Hexagonal ZrCo7 from first principles

ZrCo7 was derived from TiNi7 (P-6m2) by replacing Ni by Co, then replacing Ti by Zr.

PBEsol: plane-wave DFT (our DFT code), gave the structure
MACE-MPA-0: machine-learned potential, relaxed for itself
MS-PBEl: meta-GGA DFT (VASP), at the PBEsol geometry
r2SCAN: meta-GGA DFT (our DFT code), relaxed for itself

Computing times, on virtual CPUs of a shared AMD EPYC server
Method | k-points | One run
PBEsol (our DFT code) | 8×8×9 | 87 s on 1 CPU
MS-PBEl (VASP) | 8×8×9 | not given
r2SCAN (our DFT code) | 8×8×9 | 88 s on 1 CPU
MACE-MPA-0 | n/a | under 1 s on 1 CPU
PBEsol+DMFT (w2dynamics) | 12×12×12 | not given
One run is the wall time to compute the 8-atom cell from scratch, at fixed geometry with those k-points, plus any analysis of its bands, orbitals and charges, which differs between methods. DMFT's k-points and times are for primitive cells, which can have fewer atoms, and one run covers its bands and all the iterations of its loop.

MS-PBEl is a meta-GGA “made simple”, meant for molecules on metals. The density of states is a broadened average over interpolated bands, and can be 20% or more from the value at the Fermi level itself. Bulk ZrCo7 was computed with parallel spins. At its relaxed geometry under PBEsol, the lower of two antiparallel starts ends about 40 meV per magnetic atom higher, and no other order was tried.

The crystal is hexagonal (P-6m2). Its primitive cell in POSCAR format:
ZrCo7
1.0
2.5517 -4.4197 0
2.5517 4.4197 0
0 0 4.0703
Zr Co
1 7
Direct
0 0 0
0.3333 0.6667 0.5
0.4981 0.5019 0
0.0037 0.5019 0
0.4981 0.9963 0
0.82 0.18 0.5
0.36 0.18 0.5
0.82 0.64 0.5

At 0 K, PBEsol finds no imaginary vibration at the zone centre, though r2SCAN finds it unstable against strain.

Property | PBEsol | MACE-MPA-0 | MS-PBEl | r2SCAN
Formation energy (eV/atom) | 0.008 | 0.010 | n/a | 0.084
Spin moment per atom (μB) | 1.06 | n/a | 1.16 | 1.22
Volume per atom (Å³) | 11.48 | 12.08 | n/a | 11.86
Bulk modulus (GPa) | 205 | 185 | n/a | n/a
Density of states at E_F (states/eV per atom) | 1.10 | n/a | 0.90 | 0.98
Shear modulus (GPa) | 70 | 55 | n/a | n/a
Debye temperature from elasticity (K) | 412 | 369 | n/a | n/a

It has no band gap in PBEsol, and the states at the Fermi level are mainly Co d. Dynamical mean-field theory (PBEsol+DMFT in w2dynamics; U = 7.3 eV and J = 0.88 eV on Co d) describes the paramagnet at 600 K. Such results depend on U and J. The paramagnet is a Fermi liquid. It has a mass enhancement of 1.8 and no large unscreened d moment.